Relaxed structures from a DFT study of In on Al's site in AlAs (F-43m)

They can include metastable forms and reference structures, such as a clean host or a free molecule. Learned potentials proposed many of the starting structures, and made any amorphous part.

A periodic cell (Al26As27In), relaxed in r2SCAN:
54
Lattice="-8.5181 0 8.5181 0 8.5181 8.5181 -8.5181 8.5181 0" pbc="T T T"
Al -2.863 2.863 -0.001
Al -5.667 5.667 0.007
Al -5.674 2.833 2.842
Al -2.835 5.673 2.838
Al -8.507 5.664 2.853
Al -11.368 8.512 2.855
Al -5.656 8.505 2.862
Al -8.515 11.378 2.863
As -4.256 4.256 4.26
As -7.095 7.094 4.266
As -9.936 9.936 4.257
Al -11.356 5.681 5.679
Al -5.677 5.671 5.683
Al -0.005 5.667 5.669
Al -8.517 8.519 5.68
Al -2.864 8.507 5.655
Al -11.358 11.351 5.679
Al -5.681 11.358 5.681
As -7.1 4.254 7.101
As -9.937 7.099 7.098
As -4.26 7.096 7.101
As -12.782 9.935 7.098
As -7.098 9.938 7.101
As -9.939 12.774 7.097
In -8.526 0.048 8.513
Al -8.518 5.679 8.518
Al -2.848 5.666 8.515
Al -11.358 8.519 8.517
Al -5.677 8.52 8.52
Al -14.174 11.378 8.521
Al -8.518 11.359 8.519
As -9.934 4.254 9.936
As -12.772 7.095 9.939
As -7.099 7.101 9.937
As -9.938 9.938 9.937
As -4.252 9.935 9.94
As -12.772 12.785 9.942
As -7.093 12.772 9.941
As -15.52 10.02 10.036
As -9.997 15.542 10.006
Al -5.681 5.681 11.356
Al -8.519 8.519 11.357
Al -11.356 11.358 11.354
As -9.938 7.096 12.775
As -12.778 9.946 12.776
As -7.097 9.934 12.779
As -15.612 12.785 12.783
As -9.943 12.784 12.77
As -12.777 15.612 12.776
Al -8.517 11.38 14.171
Al -14.184 17.03 14.183
As -10.04 10.031 15.512
As -12.783 12.785 15.612
As -15.553 15.546 15.555

A periodic cell (Al63As64In), relaxed in r2SCAN:
128
Lattice="-11.3574 0 11.3574 0 11.3574 11.3574 -11.3574 11.3574 0" pbc="T T T"
Al -5.685 5.684 0.005
Al -8.497 8.497 0
Al -5.677 2.837 2.84
Al -8.517 5.676 2.84
Al -2.839 5.678 2.84
Al -5.676 8.515 2.84
Al -2.862 0 2.864
Al -11.357 8.498 2.861
As -4.258 4.258 4.26
As -7.098 7.098 4.259
As -9.934 9.938 4.258
As -12.774 12.777 4.26
Al -5.678 0.004 5.68
Al -8.517 2.837 5.678
Al -11.352 5.684 5.673
Al -5.678 5.678 5.68
Al -0.004 5.683 5.685
Al -8.517 8.515 5.682
Al -2.839 8.515 5.677
Al -11.354 11.357 5.681
Al -5.68 11.354 5.678
Al -14.196 14.195 5.681
As -7.098 4.258 7.099
As -9.937 7.098 7.101
As -4.258 7.098 7.1
As -12.777 9.938 7.097
As -7.097 9.937 7.1
As -15.615 12.777 7.1
As -9.935 12.78 7.099
As -12.778 15.616 7.099
Al -8.494 0.001 8.495
Al -8.517 5.677 8.519
Al -11.358 8.518 8.519
Al -5.679 8.515 8.52
Al 0.001 8.496 8.497
Al -14.196 11.356 8.519
Al -8.517 11.357 8.519
Al -17.035 14.195 8.518
Al -11.356 14.197 8.519
Al -14.196 17.034 8.519
As -9.938 4.257 9.939
As -12.778 7.098 9.936
As -7.1 7.098 9.939
As -15.619 9.938 9.937
As -9.937 9.939 9.938
As -4.256 9.939 9.935
As -18.455 12.778 9.941
As -12.777 12.778 9.938
As -7.097 12.78 9.937
As -15.616 15.616 9.937
As -9.936 15.619 9.937
As -12.777 18.458 9.938
In -11.358 0.014 11.357
Al -11.357 5.679 11.357
Al -5.673 5.682 11.354
Al -14.197 8.519 11.357
Al -8.518 8.519 11.359
Al -17.035 11.357 11.361
Al -11.357 11.358 11.358
Al -5.678 11.357 11.355
Al -19.847 14.224 11.362
Al -14.196 14.197 11.359
Al -8.518 14.197 11.357
Al -11.356 17.036 11.358
Al -14.218 19.854 11.36
As -12.776 4.258 12.777
As -15.614 7.098 12.777
As -9.936 7.098 12.779
As -18.457 9.938 12.781
As -12.777 9.939 12.777
As -7.096 9.938 12.779
As -15.617 12.78 12.779
As -9.937 12.778 12.778
As -4.257 12.778 12.774
As -18.437 15.638 12.779
As -12.778 15.619 12.779
As -7.097 15.615 12.779
As -15.628 18.447 12.782
As -9.936 18.458 12.779
As -21.212 12.864 12.862
As -12.856 21.22 12.857
Al -11.356 8.518 14.197
Al -19.85 11.361 14.223
Al -14.197 11.357 14.197
Al -8.518 11.356 14.197
Al -22.711 14.225 14.227
Al -17.035 14.201 14.198
Al -11.357 14.197 14.197
Al -19.872 17.037 14.2
Al -14.198 17.037 14.199
Al -17.035 19.875 14.2
As -12.776 7.099 15.615
As -15.616 9.937 15.617
As -9.937 9.938 15.619
As -18.44 12.785 15.632
As -12.779 12.78 15.617
As -7.098 12.777 15.616
As -21.293 15.638 15.636
As -15.617 15.619 15.617
As -9.935 15.616 15.617
As -12.781 18.448 15.627
As -18.456 18.458 15.617
As -15.63 21.297 15.63
Al -11.36 11.358 17.036
Al -19.874 14.201 17.038
Al -14.198 14.201 17.035
Al -17.036 17.038 17.036
Al -19.872 19.875 17.037
Al -14.199 19.875 17.036
As -15.634 12.784 18.438
As -12.779 15.639 18.436
As -21.291 18.447 18.444
As -18.443 21.297 18.443
As -12.78 9.938 18.457
As -9.94 12.779 18.456
As -18.456 15.62 18.456
As -15.616 18.458 18.456
Al -14.223 11.362 19.848
Al -11.362 14.226 19.847
Al -17.038 14.201 19.874
Al -19.874 17.037 19.874
Al -14.199 17.037 19.873
Al -17.036 19.875 19.872
As -12.862 12.865 21.211
As -21.216 21.219 21.215
As -15.637 15.639 21.293
As -18.445 18.448 21.291
Al -14.226 14.227 22.71

A periodic cell (Al26As27In), relaxed in HSE06:
54
Lattice="-8.5181 0 8.5181 0 8.5181 8.5181 -8.5181 8.5181 0" pbc="T T T"
Al -5.67 5.668 0.003
Al -8.513 5.667 2.849
Al -2.837 5.673 2.839
Al -5.661 8.509 2.857
Al -8.516 11.372 2.86
As -4.258 4.257 4.261
As -7.096 7.097 4.261
As -9.936 9.935 4.259
Al -11.357 5.679 5.678
Al -5.678 5.673 5.683
Al -8.516 8.516 5.68
Al -2.858 8.51 5.659
Al -11.355 11.351 5.681
Al -5.68 11.358 5.68
Al -8.52 14.184 5.671
As -7.099 4.256 7.101
As -9.938 7.1 7.098
As -4.257 7.098 7.1
As -12.779 9.937 7.099
As -7.097 9.939 7.099
As -9.938 12.778 7.099
In -8.522 0.039 8.514
Al -8.517 5.678 8.518
Al -11.357 8.516 8.519
Al -5.678 8.516 8.519
Al -14.178 11.371 8.521
Al -8.516 11.357 8.519
Al -2.859 11.375 8.517
Al -11.365 14.185 8.519
As -9.935 4.257 9.937
As -12.776 7.097 9.939
As -7.098 7.1 9.938
As -9.938 9.94 9.938
As -4.254 9.936 9.937
As -12.775 12.783 9.939
As -7.096 12.777 9.94
As -15.534 10.014 10.023
As -9.991 15.556 9.996
Al -5.678 5.68 11.358
Al -8.518 8.517 11.357
Al -11.357 11.357 11.357
Al -5.676 11.35 11.358
Al -11.366 17.029 11.369
As -9.937 7.098 12.777
As -12.779 9.944 12.776
As -7.098 9.937 12.779
As -15.615 12.785 12.78
As -9.938 12.784 12.773
As -12.777 15.62 12.778
Al -8.518 11.374 14.177
Al -14.187 17.031 14.187
As -10.025 10.02 15.528
As -12.781 12.785 15.615
As -15.56 15.555 15.56

A periodic cell (Al26As27In), relaxed in DD-RSH-CAM:
54
Lattice="-8.5181 0 8.5181 0 8.5181 8.5181 -8.5181 8.5181 0" pbc="T T T"
Al -2.863 2.863 -0.001
Al -5.667 5.667 0.007
Al -5.674 2.833 2.842
Al -2.835 5.673 2.838
Al -8.507 5.664 2.853
Al -11.368 8.512 2.855
Al -5.656 8.505 2.862
Al -8.515 11.378 2.863
As -4.256 4.256 4.26
As -7.095 7.094 4.266
As -9.936 9.936 4.257
Al -11.356 5.681 5.679
Al -5.677 5.671 5.683
Al -0.005 5.667 5.669
Al -8.517 8.519 5.68
Al -2.864 8.507 5.655
Al -11.358 11.351 5.679
Al -5.681 11.358 5.681
As -7.1 4.254 7.101
As -9.937 7.099 7.098
As -4.26 7.096 7.101
As -12.782 9.935 7.098
As -7.098 9.938 7.101
As -9.939 12.774 7.097
In -8.526 0.048 8.513
Al -8.518 5.679 8.518
Al -2.848 5.666 8.515
Al -11.358 8.519 8.517
Al -5.677 8.52 8.52
Al -14.174 11.378 8.521
Al -8.518 11.359 8.519
As -9.934 4.254 9.936
As -12.772 7.095 9.939
As -7.099 7.101 9.937
As -9.938 9.938 9.937
As -4.252 9.935 9.94
As -12.772 12.785 9.942
As -7.093 12.772 9.941
As -15.52 10.02 10.036
As -9.997 15.542 10.006
Al -5.681 5.681 11.356
Al -8.519 8.519 11.357
Al -11.356 11.358 11.354
As -9.938 7.096 12.775
As -12.778 9.946 12.776
As -7.097 9.934 12.779
As -15.612 12.785 12.783
As -9.943 12.784 12.77
As -12.777 15.612 12.776
Al -8.517 11.38 14.171
Al -14.184 17.03 14.183
As -10.04 10.031 15.512
As -12.783 12.785 15.612
As -15.553 15.546 15.555
